Relaxed structures: SiCO4

In SiCO4, one C atom in 4 was replaced by B, Al or Ga. All runs used one cell of 24 atoms, in which the atoms and the lattice relaxed.

B substituting for C in SiCO4 (P21), 1 in 4, spin-polarized, relaxed in PBEsol (VASP):
24
Lattice="-4.5329 4.3663 -0.0192 4.5396 4.3732 0.0214 -0.0313 -4.3712 -6.2002" pbc="T T T"
O -0.181 -3.645 -5.819
O -0.153 0.65 -5.707
C -0.302 -0.805 -5.541
B -0.298 3.583 -5.51
O -1.644 -1.011 -5.36
O -1.695 3.412 -5.27
O 0.356 -1.117 -4.376
O 0.501 3.33 -4.359
Si -2.603 2.97 -4.019
Si 2.028 2.987 -3.99
O -2.428 1.398 -3.653
O 2.192 1.411 -3.632
O -2.272 3.576 -2.536
O 2.497 3.598 -2.546
Si -1.988 0.801 -2.204
Si -2.021 5.137 -2.192
O -0.439 1.207 -1.838
O -0.444 5.35 -1.788
O 1.619 1.252 -0.894
O 1.619 5.517 -0.878
C 0.271 1.456 -0.676
C 0.263 5.719 -0.658
O 0.187 2.916 -0.47
O 0.107 7.094 -0.478

Al substituting for C in SiCO4 (P21), 1 in 4, spin-polarized, relaxed in PBEsol (VASP):
24
Lattice="-4.6468 4.6724 -0.0274 4.6144 4.6391 0.0029 -0.0048 -4.638 -6.3686" pbc="T T T"
O -0.087 -3.794 -6.175
O -0.017 0.5 -5.846
C -0.296 -0.92 -5.714
Al -0.264 3.82 -5.703
O -1.662 -1.048 -5.562
O 2.735 -0.974 -5.225
O 0.251 -1.331 -4.529
O 0.728 3.513 -4.33
Si -2.829 3.238 -4.051
Si 2.271 3.222 -4.061
O 2.57 1.679 -3.659
O -2.608 1.7 -3.591
O 2.807 4.055 -2.76
O -2.682 4.069 -2.655
Si -2.023 0.944 -2.291
Si -2.105 5.533 -2.289
O -0.53 1.537 -1.926
O -0.563 5.349 -1.74
O 1.616 1.54 -1.103
O 1.583 5.675 -0.993
C 0.265 1.659 -0.784
C 0.222 5.858 -0.729
O 0.184 3.102 -0.479
O -0.013 7.157 -0.524

Ga substituting for C in SiCO4 (P21), 1 in 4, spin-polarized, relaxed in PBEsol (VASP):
24
Lattice="-4.6347 4.6737 -0.0358 4.6276 4.6668 0.023 -0.0374 -4.6609 -6.3645" pbc="T T T"
O -0.157 -3.697 -6.086
O -0.091 0.524 -5.854
C -0.329 -0.916 -5.719
Ga -0.237 3.832 -5.685
O -1.69 -1.086 -5.568
O 2.662 -0.997 -5.273
O 0.226 -1.296 -4.522
O 0.73 3.491 -4.222
Si -2.843 3.233 -4.063
Si 2.296 3.227 -4.034
O -2.619 1.698 -3.583
O 2.594 1.686 -3.625
O 2.851 4.078 -2.751
O -2.67 4.065 -2.671
Si -2.012 0.934 -2.297
Si -2.107 5.525 -2.279
O -0.541 1.54 -1.893
O -0.558 5.328 -1.741
O 1.604 1.511 -1.076
O 1.592 5.626 -0.98
C 0.258 1.707 -0.755
C 0.232 5.829 -0.728
O 0.055 7.172 -0.64
O 0.22 3.141 -0.48
